Computed properties of MnFe5 (Amm2)

The starting structure is a calculated one from the Alexandria database (agm003197279).

How was it computed?
Structure relaxed by PBEsol in the program VASP. Also run on that structure: r2SCAN (VASP). Relaxed separately: the machine-learned potential PET-OMat-S.

Computing times, on virtual CPUs of a shared Intel Xeon server
Method | k-points | One run
PBEsol (VASP) | 14×9×14 | not given
r2SCAN (VASP) | 14×9×14 | not given
PET-OMat-S | n/a | under 1 s on 1 CPU
PBEsol+DMFT (w2dynamics) | 14×10×14 | 20 min on 16 CPUs
One run is the wall time to compute the 6-atom cell from scratch, at fixed geometry with those k-points, plus any analysis of its bands, orbitals and charges, which differs between methods. DMFT's k-points and times are for primitive cells, which can have fewer atoms, and one run covers its bands and all the iterations of its loop.

The formation energy's elemental references include antiferromagnetic fcc Mn. The density of states is a broadened average over interpolated bands, and can be 20% or more from the value at the Fermi level itself. The spins were started parallel, and another order may lie lower.

Where are the atoms?
The crystal is orthorhombic (Amm2). Its primitive cell in JSON:
{"lattice_angstrom": [[0.0, -2.4336, 0.0], [3.8533, 0.0, 0.0], [0.0, 1.2168, 6.3272]], "species": ["Mn", "Fe", "Fe", "Fe", "Fe", "Fe"], "fractional": [[0.0002, 0.0, 0.0004], [0.6685, 0.0, 0.337], [0.3344, 0.0, 0.6687], [0.89, 0.5, 0.78], [0.5568, 0.5, 0.1137], [0.223, 0.5, 0.4459]]}

What is known of its stability?
At 0 K, PET-OMat-S finds no imaginary vibration in a supercell of 48 atoms.

What does the calculation predict?
Property | PBEsol | PET-OMat-S | r2SCAN
Formation energy (eV/atom) | −0.041 | 0.044 | n/a
Spin moment per atom (μB) | 0.02 | n/a | 2.63
Volume per atom (Å³) | 9.89 | 10.19 | n/a
Bulk modulus (GPa) | n/a | 213 | n/a
Density of states at E_F (states/eV per atom) | 1.14 | n/a | 1.08

It has no band gap in PBEsol, and the states at the Fermi level are mainly Fe d. Dynamical mean-field theory (PBEsol+DMFT in w2dynamics; U = 6.6 eV and J = 0.82 eV on Fe d; U = 6 eV and J = 0.76 eV on Mn d) describes the paramagnet at 600 K. Such results depend on U and J. The paramagnet is a Fermi liquid. It has a mass enhancement of 1.5 and no large unscreened d moment.